Crystal record: AuCd2SnBi (P3m1)

This crystal was derived from AuIn2SnBi (P3m1; itself made from Au3In2 by substitution) by replacing In by Cd.

Method
Structure relaxed by r2SCAN in the program VASP. Relaxed separately: PBEsol (VASP), the machine-learned potential MACE-MPA-0 and WC (GPAW).

Computing times, on virtual CPUs of a shared Intel Xeon server
Method | k-points | One run
r2SCAN (VASP) | 10×10×5 | not given
PBEsol (VASP) | 10×10×5 | not given
WC (GPAW) | 10×10×5 | 2.1 min on 2 CPUs
r2SCAN+rVV10 (VASP) | 10×10×5 | not given
SCAN+rVV10 (VASP) | 10×10×5 | not given
HSE06 (VASP) | 8×8×4 | not given
HSE12s (VASP) | 8×8×4 | not given
MACE-MPA-0 | n/a | under 1 s on 1 CPU
One run is the wall time to compute the 5-atom cell from scratch, at fixed geometry with those k-points, plus any analysis of its bands, orbitals and charges, which differs between methods. HSE06 (VASP) takes its exact exchange from every second k-point along each axis.

Optical values are for the mean permittivity over polarisations, from direct transitions, broadened by 0.1 eV or more, and lack excitons, local fields and phonons. They have a k-mesh of their own (18×18×8), which can leave them a few per cent off. Free electrons have Gaussian fillings of 0.2 eV here, and an assumed damping of 0.1 eV. In tests on known metals, the reflectance of orange or red light was typically 5 points off, but up to 30 in coloured ones such as copper and gold. In tests on known crystals, the index and extinction at 193 nm were typically 0.1 off, and at times 0.6. The density of states is a broadened average over interpolated bands, and can be 20% or more from the value at the Fermi level itself.

Structure
data_AuCd2SnBi
_symmetry_space_group_name_H-M 'P3m1'
_symmetry_Int_Tables_number 156
_cell_length_a 4.485
_cell_length_b 4.485
_cell_length_c 7.619
_cell_angle_alpha 90
_cell_angle_beta 90
_cell_angle_gamma 120
loop_
_atom_site_label
_atom_site_fract_x
_atom_site_fract_y
_atom_site_fract_z
Cd1 0.3333 0.6667 0.4067
Cd2 0 0 0.6307
Sn1 0 0 0.2124
Au1 0.3333 0.6667 0.7753
Bi1 0.6667 0.3333 0.9749

Stability
At 0 K, MACE-MPA-0 finds no imaginary vibration in a supercell of 40 atoms. In r2SCAN it is unstable against its elements.

Properties
Property | Method and value
Formation energy (eV/atom) | r2SCAN gives 0.030, PBEsol gives 0.020, MACE-MPA-0 gives −0.007, WC gives 0.007
Volume per atom (Å³) | r2SCAN gives 26.54, PBEsol gives 25.60, MACE-MPA-0 gives 27.41, WC gives 25.55
Reflectance at 589 nm (%) | r2SCAN gives 82.7, PBEsol gives 83.2
Refractive index at 589 nm | r2SCAN gives 1.41, PBEsol gives 1.37
Extinction coefficient at 193 nm | r2SCAN gives 1.74, PBEsol gives 1.69
Bulk modulus (GPa) | MACE-MPA-0 gives 43
Density of states at E_F (states/eV per atom) | r2SCAN gives 0.42, PBEsol gives 0.47, WC gives 0.47

It has no band gap in r2SCAN. It has none in HSE06 or HSE12s either.